Relaxed structures: SnSi5C6

The amount of B in SnSi5C6 was varied, by putting it in place of one C atom (site 5 of 6) in cells of 36, 24 and 12 atoms. In each cell the atoms and the lattice relaxed.

SnSi5C6 (Cm), relaxed in PBEsol (VASP):
{"group": "Cm", "cell": {"a": 11.754, "b": 3.15, "c": 7.531, "beta": 105.6}, "sites": [["C", "2a", 0.0167, 0.5, 0.149], ["C", "2a", 0.0683, 0.5, 0.7644], ["C", "2a", 0.162, 0, 0.473], ["C", "2a", 0.236, 0, 0.1011], ["C", "2a", 0.3532, 0.5, 0.8457], ["C", "2a", 0.4125, 0.5, 0.416], ["Si", "2a", 0.0531, 0, 0.6102], ["Si", "2a", 0.1083, 0, 0.2184], ["Si", "2a", 0.2213, 0.5, 0.9509], ["Si", "2a", 0.393, 0, 0.2698], ["Si", "2a", 0.4472, 0, 0.8966], ["Sn", "2a", 0.2784, 0.5, 0.5551]]}

B substituting for C (site 5 of 6) in SnSi5C6 (Cm), 5.56% B, relaxed in PBEsol (VASP):
36
Lattice="2.0609 0 -7.2713 5.9149 -4.732 -0.0079 -5.9149 -4.732 0.0079" pbc="T T T"
C 4.64 -6.309 -6.545
C -1.297 -4.723 -6.515
C 4.618 -3.164 -6.523
C 1.95 -7.897 -6.179
C 1.95 -4.722 -6.179
C 1.941 -1.577 -6.181
Si 2.891 -6.309 -5.696
Si -3.022 -4.735 -5.677
Si 2.893 -3.152 -5.685
Si 0.235 -7.884 -5.321
Si 0.235 -4.734 -5.321
Si 0.231 -1.577 -5.305
C 0.176 -6.309 -4.267
C 6.077 -4.728 -4.251
C 0.162 -3.159 -4.243
C 3.001 -6.309 -3.838
C -2.923 -4.736 -3.829
C 2.992 -3.151 -3.837
Sn -1.676 -6.309 -3.237
Sn 4.215 -4.726 -3.231
Sn -1.7 -3.16 -3.224
Si 1.429 -6.309 -2.838
Si -4.483 -4.742 -2.827
Si 1.432 -3.145 -2.834
C 1.327 -7.905 -1.719
C 1.327 -4.713 -1.719
C 1.252 -1.577 -1.712
B -1.426 -6.309 -1.111
C 4.497 -4.75 -1.123
C -1.418 -3.137 -1.115
Si -0.37 -7.925 -0.766
Si -0.37 -4.693 -0.766
Si -0.42 -1.577 -0.749
Si 2.73 -4.723 -0.36
Si -3.185 -3.164 -0.352
Si -3.234 -6.309 -0.344

B substituting for C (site 5 of 6) in SnSi5C6 (Cm), 8.33% B, relaxed in PBEsol (VASP):
24
Lattice="5.9335 -1.5757 -0.0133 -0.0023 -6.3112 -0.0076 2.0707 -3.1636 -7.289" pbc="T T T"
C 4.634 -9.484 -6.545
C 4.631 -6.306 -6.549
C 1.955 -7.9 -6.202
C 1.951 -4.73 -6.189
Si 2.898 -6.311 -5.717
Si 2.905 -3.169 -5.692
Si 6.17 -9.47 -5.35
Si 6.165 -6.314 -5.348
C 6.099 -7.894 -4.273
C 6.105 -4.737 -4.287
C 3.007 -6.321 -3.868
C 2.997 -3.153 -3.839
Sn 4.242 -4.742 -3.264
Sn 4.234 -7.893 -3.247
Si 1.449 -6.311 -2.858
Si 1.425 -3.161 -2.838
C 1.289 -4.754 -1.73
C 1.333 -1.563 -1.72
C 4.511 -7.891 -1.136
B 4.492 -4.724 -1.138
Si 5.556 -6.34 -0.787
Si 5.573 -3.129 -0.772
Si 2.692 -4.733 -0.358
Si 2.741 -1.574 -0.359

B substituting for C (site 5 of 6) in SnSi5C6 (Cm), 16.7% B, relaxed in PBEsol (VASP):
12
Lattice="0 -3.1363 0 6.0174 1.5681 -0.0097 -2.0984 0 7.3347" pbc="T T T"
C 2.573 0 0.776
C -0.118 -1.568 1.11
Si 0.84 0 1.614
Si 4.151 0 1.948
C 4.095 -1.568 3.027
C 0.932 0 3.455
Sn 2.201 -1.568 4.038
Si -0.637 0 4.461
C -0.752 -1.568 5.602
B 2.428 -1.568 6.184
Si 3.642 0 6.576
Si 0.626 -1.568 6.997
